Relaxed structures: Pb3Sn2S3Se2

Hydrostatic pressure was applied to Pb3Sn2S3Se2. The atoms and the lattice relaxed at each pressure.

Pb3Sn2S3Se2 (R3m), relaxed in MS0 (VASP) (doubtful: the cell's symmetry or starting geometry may have kept it from a lower structure):
{"group": "R3m", "cell": {"a": 4.232, "c": 51.711}, "sites": [["Pb", "3a", 0, 0, 0.1995], ["Pb", "3a", 0, 0, 0.3992], ["Pb", "3a", 0, 0, 0.599], ["S", "3a", 0, 0, 0.4993], ["S", "3a", 0, 0, 0.699], ["S", "3a", 0, 0, 0.899], ["Se", "3a", 0, 0, 0.1012], ["Se", "3a", 0, 0, 0.301], ["Sn", "3a", 0, 0, 0.0013], ["Sn", "3a", 0, 0, 0.8017]]}

Pb3Sn2S3Se2 (R3m), relaxed in revPBE0+SOC (our DFT code):
{"group": "R3m", "cell": {"a": 4.223, "c": 54.63}, "sites": [["Pb", "3a", 0, 0, 0.2027], ["Pb", "3a", 0, 0, 0.4025], ["Pb", "3a", 0, 0, 0.6024], ["S", "3a", 0, 0, 0.4957], ["S", "3a", 0, 0, 0.6955], ["S", "3a", 0, 0, 0.8957], ["Se", "3a", 0, 0, 0.0985], ["Se", "3a", 0, 0, 0.2984], ["Sn", "3a", 0, 0, 0.0041], ["Sn", "3a", 0, 0, 0.8043]]}

Pb3Sn2S3Se2 (R3m), at 0.5 GPa, relaxed in r2SCAN (our DFT code) (doubtful: the cells may differ in a second way, such as a distortion that only some of them made, so their differences needn't come from the stated change):
{"group": "R3m", "cell": {"a": 4.224, "c": 51.79}, "sites": [["Pb", "3a", 0, 0, 0.1998], ["Pb", "3a", 0, 0, 0.3995], ["Pb", "3a", 0, 0, 0.5993], ["S", "3a", 0, 0, 0.4987], ["S", "3a", 0, 0, 0.6985], ["S", "3a", 0, 0, 0.8984], ["Se", "3a", 0, 0, 0.1009], ["Se", "3a", 0, 0, 0.3008], ["Sn", "3a", 0, 0, 0.0019], ["Sn", "3a", 0, 0, 0.8022]]}

Pb3Sn2S3Se2 (R3m), at 0.5 GPa, relaxed in PBEsol (our DFT code):
{"group": "R3m", "cell": {"a": 4.173, "c": 51.12}, "sites": [["Pb", "3a", 0, 0, 0.1993], ["Pb", "3a", 0, 0, 0.399], ["Pb", "3a", 0, 0, 0.5987], ["S", "3a", 0, 0, 0.4992], ["S", "3a", 0, 0, 0.699], ["S", "3a", 0, 0, 0.8989], ["Se", "3a", 0, 0, 0.1014], ["Se", "3a", 0, 0, 0.3012], ["Sn", "3a", 0, 0, 0.0016], ["Sn", "3a", 0, 0, 0.8018]]}

Pb3Sn2S3Se2 (R3m), at 0.5 GPa, relaxed in LDA (VASP):
{"group": "R3m", "cell": {"a": 4.14, "c": 50.721}, "sites": [["Pb", "3a", 0, 0, 0.1992], ["Pb", "3a", 0, 0, 0.3989], ["Pb", "3a", 0, 0, 0.5986], ["S", "3a", 0, 0, 0.4993], ["S", "3a", 0, 0, 0.699], ["S", "3a", 0, 0, 0.8989], ["Se", "3a", 0, 0, 0.1015], ["Se", "3a", 0, 0, 0.3013], ["Sn", "3a", 0, 0, 0.0015], ["Sn", "3a", 0, 0, 0.8018]]}

Pb3Sn2S3Se2 (R3m), at 0.5 GPa, relaxed in MS0 (VASP) (doubtful: the cells may differ in a second way, such as a distortion that only some of them made, so their differences needn't come from the stated change):
{"group": "R3m", "cell": {"a": 4.214, "c": 51.884}, "sites": [["Pb", "3a", 0, 0, 0.2004], ["Pb", "3a", 0, 0, 0.4002], ["Pb", "3a", 0, 0, 0.5999], ["S", "3a", 0, 0, 0.4982], ["S", "3a", 0, 0, 0.6979], ["S", "3a", 0, 0, 0.8978], ["Se", "3a", 0, 0, 0.1004], ["Se", "3a", 0, 0, 0.3001], ["Sn", "3a", 0, 0, 0.0023], ["Sn", "3a", 0, 0, 0.8027]]}

Pb3Sn2S3Se2 (R3m), at 0.5 GPa, relaxed in HSE06 (our DFT code) (doubtful: the cells may differ in a second way, such as a distortion that only some of them made, so their differences needn't come from the stated change):
{"group": "R3m", "cell": {"a": 4.22, "c": 51.757}, "sites": [["Pb", "3a", 0, 0, 0.1997], ["Pb", "3a", 0, 0, 0.3993], ["Pb", "3a", 0, 0, 0.5991], ["S", "3a", 0, 0, 0.499], ["S", "3a", 0, 0, 0.6987], ["S", "3a", 0, 0, 0.8986], ["Se", "3a", 0, 0, 0.101], ["Se", "3a", 0, 0, 0.3008], ["Sn", "3a", 0, 0, 0.0018], ["Sn", "3a", 0, 0, 0.802]]}

Pb3Sn2S3Se2 (R3m), at 0.5 GPa, relaxed in revPBE0+SOC (our DFT code):
{"group": "R3m", "cell": {"a": 4.214, "c": 53.91}, "sites": [["Pb", "3a", 0, 0, 0.2023], ["Pb", "3a", 0, 0, 0.4021], ["Pb", "3a", 0, 0, 0.602], ["S", "3a", 0, 0, 0.4961], ["S", "3a", 0, 0, 0.6959], ["S", "3a", 0, 0, 0.8961], ["Se", "3a", 0, 0, 0.0989], ["Se", "3a", 0, 0, 0.2988], ["Sn", "3a", 0, 0, 0.0038], ["Sn", "3a", 0, 0, 0.804]]}

Pb3Sn2S3Se2 (R3m), at 1 GPa, relaxed in r2SCAN (our DFT code):
{"group": "R3m", "cell": {"a": 4.212, "c": 51.576}, "sites": [["Pb", "3a", 0, 0, 0.4011], ["Pb", "3a", 0, 0, 0.6008], ["Pb", "3a", 0, 0, 0.8006], ["S", "3a", 0, 0, 0.1012], ["S", "3a", 0, 0, 0.3012], ["S", "3a", 0, 0, 0.501], ["Se", "3a", 0, 0, 0.6989], ["Se", "3a", 0, 0, 0.8988], ["Sn", "3a", 0, 0, 0.1981], ["Sn", "3a", 0, 0, 0.9984]]}

Pb3Sn2S3Se2 (R3m), at 1 GPa, relaxed in PBEsol (our DFT code):
{"group": "R3m", "cell": {"a": 4.162, "c": 50.98}, "sites": [["Pb", "3a", 0, 0, 0.4013], ["Pb", "3a", 0, 0, 0.601], ["Pb", "3a", 0, 0, 0.8007], ["S", "3a", 0, 0, 0.1011], ["S", "3a", 0, 0, 0.301], ["S", "3a", 0, 0, 0.5008], ["Se", "3a", 0, 0, 0.6988], ["Se", "3a", 0, 0, 0.8986], ["Sn", "3a", 0, 0, 0.1982], ["Sn", "3a", 0, 0, 0.9984]]}

Pb3Sn2S3Se2 (R3m), at 1 GPa, relaxed in LDA (VASP):
{"group": "R3m", "cell": {"a": 4.13, "c": 50.575}, "sites": [["Pb", "3a", 0, 0, 0.1992], ["Pb", "3a", 0, 0, 0.3989], ["Pb", "3a", 0, 0, 0.5986], ["S", "3a", 0, 0, 0.4992], ["S", "3a", 0, 0, 0.699], ["S", "3a", 0, 0, 0.8989], ["Se", "3a", 0, 0, 0.1015], ["Se", "3a", 0, 0, 0.3013], ["Sn", "3a", 0, 0, 0.0016], ["Sn", "3a", 0, 0, 0.8018]]}

Pb3Sn2S3Se2 (R3m), at 1 GPa, relaxed in MS0 (VASP):
{"group": "R3m", "cell": {"a": 4.201, "c": 51.677}, "sites": [["Pb", "3a", 0, 0, 0.4002], ["Pb", "3a", 0, 0, 0.6], ["Pb", "3a", 0, 0, 0.7999], ["S", "3a", 0, 0, 0.102], ["S", "3a", 0, 0, 0.3018], ["S", "3a", 0, 0, 0.5018], ["Se", "3a", 0, 0, 0.6995], ["Se", "3a", 0, 0, 0.8995], ["Sn", "3a", 0, 0, 0.1977], ["Sn", "3a", 0, 0, 0.9976]]}

Pb3Sn2S3Se2 (R3m), at 1 GPa, relaxed in HSE06 (our DFT code):
{"group": "R3m", "cell": {"a": 4.208, "c": 51.601}, "sites": [["Pb", "3a", 0, 0, 0.4016], ["Pb", "3a", 0, 0, 0.6013], ["Pb", "3a", 0, 0, 0.801], ["S", "3a", 0, 0, 0.1007], ["S", "3a", 0, 0, 0.3006], ["S", "3a", 0, 0, 0.5003], ["Se", "3a", 0, 0, 0.6986], ["Se", "3a", 0, 0, 0.8984], ["Sn", "3a", 0, 0, 0.1986], ["Sn", "3a", 0, 0, 0.9988]]}

Pb3Sn2S3Se2 (R3m), at 1 GPa, relaxed in revPBE0+SOC (our DFT code):
{"group": "R3m", "cell": {"a": 4.206, "c": 53.32}, "sites": [["Pb", "3a", 0, 0, 0.202], ["Pb", "3a", 0, 0, 0.4018], ["Pb", "3a", 0, 0, 0.6016], ["S", "3a", 0, 0, 0.4964], ["S", "3a", 0, 0, 0.6963], ["S", "3a", 0, 0, 0.8964], ["Se", "3a", 0, 0, 0.0992], ["Se", "3a", 0, 0, 0.299], ["Sn", "3a", 0, 0, 0.0036], ["Sn", "3a", 0, 0, 0.8038]]}

Pb3Sn2S3Se2 (R3m), at 2 GPa, relaxed in r2SCAN (our DFT code):
{"group": "R3m", "cell": {"a": 4.19, "c": 51.304}, "sites": [["Pb", "3a", 0, 0, 0.4012], ["Pb", "3a", 0, 0, 0.601], ["Pb", "3a", 0, 0, 0.8007], ["S", "3a", 0, 0, 0.1011], ["S", "3a", 0, 0, 0.301], ["S", "3a", 0, 0, 0.5008], ["Se", "3a", 0, 0, 0.6988], ["Se", "3a", 0, 0, 0.8986], ["Sn", "3a", 0, 0, 0.1982], ["Sn", "3a", 0, 0, 0.9985]]}

Pb3Sn2S3Se2 (R3m), at 2 GPa, relaxed in LDA (VASP):
{"group": "R3m", "cell": {"a": 4.11, "c": 50.348}, "sites": [["Pb", "3a", 0, 0, 0.1992], ["Pb", "3a", 0, 0, 0.3989], ["Pb", "3a", 0, 0, 0.5987], ["S", "3a", 0, 0, 0.4992], ["S", "3a", 0, 0, 0.6989], ["S", "3a", 0, 0, 0.8989], ["Se", "3a", 0, 0, 0.1015], ["Se", "3a", 0, 0, 0.3013], ["Sn", "3a", 0, 0, 0.0016], ["Sn", "3a", 0, 0, 0.8019]]}

Pb3Sn2S3Se2 (R3m), at 2 GPa, relaxed in MS0 (VASP):
{"group": "R3m", "cell": {"a": 4.183, "c": 51.176}, "sites": [["Pb", "3a", 0, 0, 0.1997], ["Pb", "3a", 0, 0, 0.3995], ["Pb", "3a", 0, 0, 0.5993], ["S", "3a", 0, 0, 0.4988], ["S", "3a", 0, 0, 0.6987], ["S", "3a", 0, 0, 0.8986], ["Se", "3a", 0, 0, 0.1009], ["Se", "3a", 0, 0, 0.3009], ["Sn", "3a", 0, 0, 0.0018], ["Sn", "3a", 0, 0, 0.8019]]}

Pb3Sn2S3Se2 (R3m), at 2 GPa, relaxed in HSE06 (our DFT code):
{"group": "R3m", "cell": {"a": 4.186, "c": 51.303}, "sites": [["Pb", "3a", 0, 0, 0.1991], ["Pb", "3a", 0, 0, 0.3987], ["Pb", "3a", 0, 0, 0.5985], ["S", "3a", 0, 0, 0.4995], ["S", "3a", 0, 0, 0.6993], ["S", "3a", 0, 0, 0.8992], ["Se", "3a", 0, 0, 0.1015], ["Se", "3a", 0, 0, 0.3013], ["Sn", "3a", 0, 0, 0.0013], ["Sn", "3a", 0, 0, 0.8015]]}

Pb3Sn2S3Se2 (R3m), at 2 GPa, relaxed in revPBE0+SOC (our DFT code):
{"group": "R3m", "cell": {"a": 4.187, "c": 52.454}, "sites": [["Pb", "3a", 0, 0, 0.2014], ["Pb", "3a", 0, 0, 0.4012], ["Pb", "3a", 0, 0, 0.6009], ["S", "3a", 0, 0, 0.497], ["S", "3a", 0, 0, 0.6968], ["S", "3a", 0, 0, 0.8969], ["Se", "3a", 0, 0, 0.0997], ["Se", "3a", 0, 0, 0.2995], ["Sn", "3a", 0, 0, 0.0031], ["Sn", "3a", 0, 0, 0.8034]]}
